Relaxed structures: Ge3Si3N8

Biaxial strain was applied to Ge3Si3N8 in the (100) plane. Positive strain is tensile. The atoms and the rest of the lattice relaxed, so that the only stress is the imposed one.

Ge3Si3N8 (C2), +1.5% biaxial strain in the (100) plane, relaxed in PBEsol (Quantum ESPRESSO):
{"group": "C2", "cell": {"a": 9.363, "b": 6.74, "c": 6.574, "beta": 134.5}, "sites": [["Ge", "2a", 0, 0.8684, 0], ["Ge", "4c", 0.2498, 0.2524, 0.1291], ["N", "4c", 0.022, 0.2844, 0.7391], ["N", "4c", 0.0234, 0.7075, 0.7981], ["N", "4c", 0.2142, 0.9811, 0.6783], ["N", "4c", 0.2224, 0.0265, 0.2577], ["Si", "2b", 0, 0.1314, 0.5], ["Si", "4c", 0.1276, 0.4982, 0.3785]]}

Ge3Si3N8 (C2), +3% biaxial strain in the (100) plane, relaxed in PBEsol (Quantum ESPRESSO):
{"group": "C2", "cell": {"a": 9.36, "b": 6.84, "c": 6.464, "beta": 133.61}, "sites": [["Ge", "2a", 0, 0.8705, 0], ["Ge", "4c", 0.2499, 0.7522, 0.8706], ["N", "4c", 0.0215, 0.2856, 0.7401], ["N", "4c", 0.023, 0.7063, 0.7967], ["N", "4c", 0.2127, 0.9811, 0.6779], ["N", "4c", 0.2216, 0.026, 0.2554], ["Si", "2b", 0, 0.1303, 0.5], ["Si", "4c", 0.1264, 0.4984, 0.3769]]}

Ge3Si3N8 (C2), +4.5% biaxial strain in the (100) plane, relaxed in PBEsol (Quantum ESPRESSO):
{"group": "C2", "cell": {"a": 9.363, "b": 6.939, "c": 6.358, "beta": 132.75}, "sites": [["Ge", "2a", 0, 0.8721, 0], ["Ge", "4c", 0.2495, 0.752, 0.8702], ["N", "4c", 0.021, 0.2867, 0.7412], ["N", "4c", 0.0224, 0.7052, 0.7949], ["N", "4c", 0.2113, 0.9813, 0.6779], ["N", "4c", 0.2208, 0.0255, 0.253], ["Si", "2b", 0, 0.1294, 0.5], ["Si", "4c", 0.1254, 0.4985, 0.3757]]}

Ge3Si3N8 (C2), +4.5% biaxial strain in the (100) plane, other dimensions held, relaxed in PBEsol (Quantum ESPRESSO):
{"group": "C2", "cell": {"a": 9.581, "b": 6.939, "c": 6.687, "beta": 134.14}, "sites": [["Ge", "2a", 0, 0.8693, 0], ["Ge", "4c", 0.2498, 0.7519, 0.8708], ["N", "4c", 0.0245, 0.2876, 0.7386], ["N", "4c", 0.026, 0.7041, 0.8037], ["N", "4c", 0.211, 0.9783, 0.6723], ["N", "4c", 0.2195, 0.0294, 0.258], ["Si", "2b", 0, 0.1308, 0.5], ["Si", "4c", 0.1272, 0.4986, 0.378]]}
